Relaxed structures: MgIn2S4

In MgIn2S4, one In atom in 8 was replaced by Si or Sn. All runs used one cell of 28 atoms, in which the atoms and the lattice relaxed.

Si substituting for In in MgIn2S4 (I41/amd), 1 in 8, relaxed in PBEsol (VASP):
{"group": "P2/m", "cell": {"a": 7.55, "b": 7.588, "c": 10.607, "beta": 90.54}, "sites": [["In", "1d", 0.5, 0, 0], ["In", "1f", 0, 0.5, 0.5], ["In", "1h", 0.5, 0.5, 0.5], ["In", "4o", 0.2456, 0.2495, 0.2471], ["Mg", "2m", 0.2479, 0, 0.6289], ["Mg", "2n", 0.2482, 0.5, 0.8798], ["S", "2m", 0.0055, 0, 0.225], ["S", "2m", 0.4819, 0, 0.2423], ["S", "2n", 0.0127, 0.5, 0.2554], ["S", "2n", 0.4837, 0.5, 0.2497], ["S", "4o", 0.2291, 0.2211, 0.0008], ["S", "4o", 0.2486, 0.2615, 0.4929], ["Si", "1a", 0, 0, 0]]}

Sn substituting for In in MgIn2S4 (I41/amd), 1 in 8, relaxed in PBEsol (VASP):
{"group": "P2/m", "cell": {"a": 7.614, "b": 7.626, "c": 10.781, "beta": 90.2}, "sites": [["In", "1d", 0.5, 0, 0], ["In", "1f", 0, 0.5, 0.5], ["In", "1h", 0.5, 0.5, 0.5], ["In", "4o", 0.2503, 0.2503, 0.2514], ["Mg", "2m", 0.2504, 0, 0.6232], ["Mg", "2n", 0.2533, 0.5, 0.8736], ["S", "2m", 0.0157, 0, 0.2481], ["S", "2m", 0.4854, 0, 0.2427], ["S", "2n", 0.0143, 0.5, 0.257], ["S", "2n", 0.4846, 0.5, 0.2585], ["S", "4o", 0.2498, 0.2649, 0.4929], ["S", "4o", 0.2556, 0.2393, 0.0079], ["Sn", "1a", 0, 0, 0]]}
